Relaxed structures: In3Ga4P4As3

In In3Ga4P4As3, every P atom was replaced by N or Sb. Each began in the structure of In3Ga4P4As3, and the atoms and the lattice relaxed within its symmetry.

In3Ga4P4As3 (R3m), relaxed in r2SCAN (VASP):
{"group": "R3m", "cell": {"a": 4.054, "c": 69.818}, "sites": [["As", "3a", 0, 0, 0.1092], ["As", "3a", 0, 0, 0.8223], ["As", "3a", 0, 0, 0.9627], ["Ga", "3a", 0, 0, 0.1441], ["Ga", "3a", 0, 0, 0.2845], ["Ga", "3a", 0, 0, 0.5737], ["Ga", "3a", 0, 0, 0.9978], ["In", "3a", 0, 0, 0.4277], ["In", "3a", 0, 0, 0.7114], ["In", "3a", 0, 0, 0.8601], ["P", "3a", 0, 0, 0.2506], ["P", "3a", 0, 0, 0.3913], ["P", "3a", 0, 0, 0.5399], ["P", "3a", 0, 0, 0.6747]]}

In3Ga4N4As3 (R3m), relaxed in PBEsol (VASP):
{"group": "R3m", "cell": {"a": 3.648, "c": 64.551}, "sites": [["As", "3a", 0, 0, 0.0372], ["As", "3a", 0, 0, 0.1728], ["As", "3a", 0, 0, 0.8926], ["Ga", "3a", 0, 0, 0.425], ["Ga", "3a", 0, 0, 0.7204], ["Ga", "3a", 0, 0, 0.8552], ["Ga", "3a", 0, 0, 0.9992], ["In", "3a", 0, 0, 0.1317], ["In", "3a", 0, 0, 0.2911], ["In", "3a", 0, 0, 0.5809], ["N", "3a", 0, 0, 0.3247], ["N", "3a", 0, 0, 0.455], ["N", "3a", 0, 0, 0.6138], ["N", "3a", 0, 0, 0.7505]]}

In3Ga4Sb4As3 (R3m), relaxed in r2SCAN (VASP):
{"group": "R3m", "cell": {"a": 4.333, "c": 74.535}, "sites": [["As", "3a", 0, 0, 0.1108], ["As", "3a", 0, 0, 0.8197], ["As", "3a", 0, 0, 0.9629], ["Ga", "3a", 0, 0, 0.1439], ["Ga", "3a", 0, 0, 0.287], ["Ga", "3a", 0, 0, 0.5726], ["Ga", "3a", 0, 0, 0.9959], ["In", "3a", 0, 0, 0.4324], ["In", "3a", 0, 0, 0.7124], ["In", "3a", 0, 0, 0.855], ["Sb", "3a", 0, 0, 0.2512], ["Sb", "3a", 0, 0, 0.3944], ["Sb", "3a", 0, 0, 0.5372], ["Sb", "3a", 0, 0, 0.6746]]}

In3Ga4Sb4As3 (R3m), relaxed in PBEsol (VASP):
{"group": "R3m", "cell": {"a": 4.317, "c": 74.232}, "sites": [["As", "3a", 0, 0, 0.1107], ["As", "3a", 0, 0, 0.8196], ["As", "3a", 0, 0, 0.9629], ["Ga", "3a", 0, 0, 0.1439], ["Ga", "3a", 0, 0, 0.2871], ["Ga", "3a", 0, 0, 0.5727], ["Ga", "3a", 0, 0, 0.996], ["In", "3a", 0, 0, 0.4323], ["In", "3a", 0, 0, 0.7123], ["In", "3a", 0, 0, 0.855], ["Sb", "3a", 0, 0, 0.2512], ["Sb", "3a", 0, 0, 0.3944], ["Sb", "3a", 0, 0, 0.5372], ["Sb", "3a", 0, 0, 0.6746]]}
